Relaxed structures: KYTi2O6

In KYTi2O6, every Ti atom was replaced by Zr, Mo or Sn. Each began in the structure of KYTi2O6, and the atoms and the lattice relaxed within its symmetry.

KYSn2O6 (P4/mmm), held on the lattice of KYTi2O6, relaxed in PBEsol (VASP):
{"group": "P4/mmm", "cell": {"a": 3.854, "c": 7.694}, "sites": [["K", "1b", 0, 0, 0.5], ["O", "1c", 0.5, 0.5, 0], ["O", "1d", 0.5, 0.5, 0.5], ["O", "4i", 0, 0.5, 0.2102], ["Sn", "2h", 0.5, 0.5, 0.2531], ["Y", "1a", 0, 0, 0]]}
